Relaxed structures: ScP

In ScP, every P atom was replaced by N, S or As. Each began in the structure of ScP, and the atoms and the lattice relaxed within its symmetry.

ScAs (Fm-3m), held on the lattice of ScP, relaxed in PBEsol:
{"group": "Fm-3m", "cell": {"a": 5.25}, "sites": [["As", "4b", 0, 0, 0.5], ["Sc", "4a", 0, 0, 0]]}

ScAs (Fm-3m), held on the lattice of ScP, relaxed in r2SCAN:
{"group": "Fm-3m", "cell": {"a": 5.318}, "sites": [["As", "4b", 0, 0, 0.5], ["Sc", "4a", 0, 0, 0]]}
